Crystal record: HfLi2Ag2Hg (Cm)

HfLi2Ag2Hg was built from HfAu4Zn (C2/m) by replacing Zn by Hg, then replacing 50% of the Au by Li in an ordered pattern, then replacing Au by Ag.

Method
Our DFT code relaxed the cell in r2SCAN, with our DFT code's soft PAW datasets, plane waves to 500 eV, Gaussian smearing of 0.1 eV. A copy was also relaxed with the hybrid HSE06 (our DFT code) and PBEsol (our DFT code).

Computing times, on virtual CPUs of a shared AMD EPYC server
Method | k-points | One run
r2SCAN (our DFT code) | 13×13×6 | 3.6 min on 1 CPU
r2SCAN (VASP) | 13×13×6 | not given
PBEsol (our DFT code) | 13×13×6 | 2.2 min on 1 CPU
r2SCAN+SOC (our DFT code) | 13×13×6 | 2.5 min on 6 CPUs
TM (VASP) | 13×13×6 | not given
HISS (our DFT code) | 12×12×6 | 1.8 min on 12 CPUs
HSE06 (our DFT code) | 12×12×6 | 85 s on 12 CPUs
One run is the wall time to compute the 6-atom cell from scratch, at fixed geometry with those k-points, plus any analysis of its bands, orbitals and charges, which differs between methods.

A machine-learned potential finds that this structure, once disturbed, distorts and gains at least 93 meV per atom. HSE06 tends to make a metal's bands too wide and its moments too large, so a GGA is often nearer to measurement. The density of states is a broadened average over interpolated bands, and can be 20% or more from the value at the Fermi level itself.

Properties
Formation energy (eV/atom): r2SCAN gives −0.008, HSE06 gives −0.010, PBEsol gives −0.058
Volume per atom (Å³): r2SCAN gives 18.02, HSE06 gives 18.22, PBEsol gives 17.48
Density of states within 0.4 eV of E_F (states/eV per atom): r2SCAN gives 0.43, HSE06 gives 0.35, PBEsol gives 0.46

It has no band gap in r2SCAN. It has none in HISS or HSE06 either.

Stability
At 0 K, the machine-learned potential PET-MAD-S 1.6 finds no imaginary vibration in a supercell of 48 atoms.

Structure
The crystal is monoclinic (Cm). Its primitive cell in JSON:
{"lattice_angstrom": [[5.034, -1.5868, 0.027], [5.034, 1.5868, 0.027], [-2.2781, 0.0, 6.7567]], "species": ["Hg", "Hf", "Li", "Li", "Ag", "Ag"], "fractional": [[0.9941, 0.9941, 0.5354], [0.0119, 0.0119, 0.9648], [0.3383, 0.3383, 0.2051], [0.2978, 0.2978, 0.6146], [0.7175, 0.7175, 0.8716], [0.6404, 0.6404, 0.3085]]}